Relaxed structures: Ta2Ni

In Ta2Ni, every Ta atom was replaced by Zr, Nb or Mo. Each began in the structure of Ta2Ni, and the atoms and the lattice relaxed within its symmetry.

Ta2Ni (I4/mcm), relaxed in vdW-DF (SIESTA):
{"group": "I4/mcm", "cell": {"a": 6.28, "c": 4.911}, "sites": [["Ni", "4a", 0, 0, 0.25], ["Ta", "8h", 0.1582, 0.3418, 0.5]]}

Zr2Ni (I4/mcm), relaxed in rVV10 (VASP):
{"group": "I4/mcm", "cell": {"a": 6.532, "c": 5.277}, "sites": [["Ni", "4a", 0, 0, 0.25], ["Zr", "8h", 0.1632, 0.3368, 0.5]]}

Nb2Ni (I4/mcm), relaxed in rVV10 (VASP):
{"group": "I4/mcm", "cell": {"a": 6.265, "c": 4.905}, "sites": [["Nb", "8h", 0.1578, 0.3422, 0.5], ["Ni", "4a", 0, 0, 0.25]]}

Mo2Ni (I4/mcm), relaxed in BEEF-vdW (VASP):
{"group": "I4/mcm", "cell": {"a": 5.967, "c": 4.819}, "sites": [["Mo", "8h", 0.1502, 0.3498, 0.5], ["Ni", "4a", 0, 0, 0.25]]}

Mo2Ni (I4/mcm), relaxed in rVV10 (VASP):
{"group": "I4/mcm", "cell": {"a": 6.0, "c": 4.829}, "sites": [["Mo", "8h", 0.1521, 0.3479, 0.5], ["Ni", "4a", 0, 0, 0.25]]}

Mo2Ni (I4/mcm), relaxed in HSE06 (our DFT code):
{"group": "I4/mcm", "cell": {"a": 5.89, "c": 4.771}, "sites": [["Mo", "8h", 0.1466, 0.3534, 0.5], ["Ni", "4a", 0, 0, 0.25]]}

Mo2Ni (I4/mcm), relaxed in vdW-DF (SIESTA):
{"group": "I4/mcm", "cell": {"a": 6.02, "c": 4.859}, "sites": [["Mo", "8h", 0.1492, 0.3508, 0.5], ["Ni", "4a", 0, 0, 0.25]]}

Mo2Ni (I4/mcm), held on the lattice of Ta2Ni, relaxed in r2SCAN (our DFT code):
{"group": "I4/mcm", "cell": {"a": 6.188, "c": 4.842}, "sites": [["Mo", "8h", 0.1462, 0.3538, 0.5], ["Ni", "4a", 0, 0, 0.25]]}

Mo2Ni (I4/mcm), held on the lattice of Ta2Ni, relaxed in PBEsol (our DFT code):
{"group": "I4/mcm", "cell": {"a": 6.161, "c": 4.809}, "sites": [["Mo", "8h", 0.149, 0.351, 0.5], ["Ni", "4a", 0, 0, 0.25]]}

Mo2Ni (I4/mcm), held on the lattice of Ta2Ni, relaxed in rVV10 (VASP):
{"group": "I4/mcm", "cell": {"a": 6.271, "c": 4.897}, "sites": [["Mo", "8h", 0.1489, 0.3511, 0.5], ["Ni", "4a", 0, 0, 0.25]]}

Mo2Ni (I4/mcm), held on the lattice of Ta2Ni, relaxed in HSE06 (our DFT code):
{"group": "I4/mcm", "cell": {"a": 6.186, "c": 4.844}, "sites": [["Mo", "8h", 0.1389, 0.3611, 0.5], ["Ni", "4a", 0, 0, 0.25]]}
